Relaxed structures: Y3Rh2Sn

The outermost plane of Rh on both faces of a (101) film of Y3Rh2Sn was replaced by Co, Ir or Pt. The film has 18 atoms in its cell. They relaxed, at the in-plane lattice that an earlier step gave it.

A (101) film of Y3Rh2Sn, about 10 Å thick (on the ordered crystal's own axes), relaxed in PBEsol:
18
Lattice="11.7437 0 0 0 3.3857 0 0 0 21.7017" pbc="T T F"
Y 7.412 0 6.848
Rh 0.997 1.693 6.923
Y 10.786 0 7.61
Sn 4.905 1.693 7.583
Y 2.386 0 8.482
Rh 8.596 1.693 8.712
Rh 0.185 1.693 9.722
Y 6.562 0 9.981
Y 9.831 0 10.851
Sn 3.959 1.693 10.851
Y 1.357 0 11.721
Rh 7.733 1.693 11.98
Rh 11.066 1.693 12.99
Y 5.532 0 13.219
Y 8.877 0 14.092
Sn 3.013 1.693 14.119
Rh 6.921 1.693 14.778
Y 0.506 0 14.854

A (101) film of Y3Rh2Sn, about 10 Å thick (on the ordered crystal's own axes), with Co for the outermost Rh, relaxed in PBEsol:
18
Lattice="11.7437 0 0 0 3.3857 0 0 0 21.0058" pbc="T T F"
Y 7.437 0 6.5
Co 0.967 1.693 6.79
Sn 4.91 1.693 7.232
Y 10.823 0 7.278
Y 2.395 0 8.153
Rh 8.62 1.693 8.35
Rh 0.185 1.693 9.401
Y 6.566 0 9.636
Y 9.831 0 10.503
Sn 3.959 1.693 10.503
Y 1.353 0 11.369
Rh 7.734 1.693 11.605
Rh 11.042 1.693 12.656
Y 5.524 0 12.853
Y 8.839 0 13.727
Sn 3.009 1.693 13.774
Co 6.952 1.693 14.215
Y 0.482 0 14.506

A (101) film of Y3Rh2Sn, about 10 Å thick (on the ordered crystal's own axes), with Ir for the outermost Rh, relaxed in PBEsol:
18
Lattice="11.7437 0 0 0 3.3857 0 0 0 21.0058" pbc="T T F"
Y 7.391 0 6.516
Ir 0.973 1.693 6.536
Y 10.762 0 7.249
Sn 4.913 1.693 7.269
Y 2.371 0 8.099
Rh 8.567 1.693 8.388
Rh 0.173 1.693 9.368
Y 6.558 0 9.665
Y 9.831 0 10.503
Sn 3.959 1.693 10.503
Y 1.361 0 11.341
Rh 7.745 1.693 11.637
Rh 11.095 1.693 12.617
Y 5.548 0 12.907
Sn 3.005 1.693 13.737
Y 8.9 0 13.757
Y 0.527 0 14.49
Ir 6.946 1.693 14.47

A (101) film of Y3Rh2Sn, about 10 Å thick (on the ordered crystal's own axes), with Pt for the outermost Rh, relaxed in PBEsol:
18
Lattice="11.7437 0 0 0 3.3857 0 0 0 21.0058" pbc="T T F"
Pt 1.076 1.693 6.327
Y 7.42 0 6.473
Y 10.828 0 7.242
Sn 4.936 1.693 7.273
Y 2.394 0 8.074
Rh 8.673 1.693 8.298
Rh 0.202 1.693 9.348
Y 6.587 0 9.652
Y 9.831 0 10.503
Sn 3.959 1.693 10.503
Y 1.331 0 11.353
Rh 7.716 1.693 11.658
Rh 10.989 1.693 12.708
Y 5.524 0 12.932
Sn 2.983 1.693 13.732
Y 8.834 0 13.764
Y 0.499 0 14.533
Pt 6.842 1.693 14.679
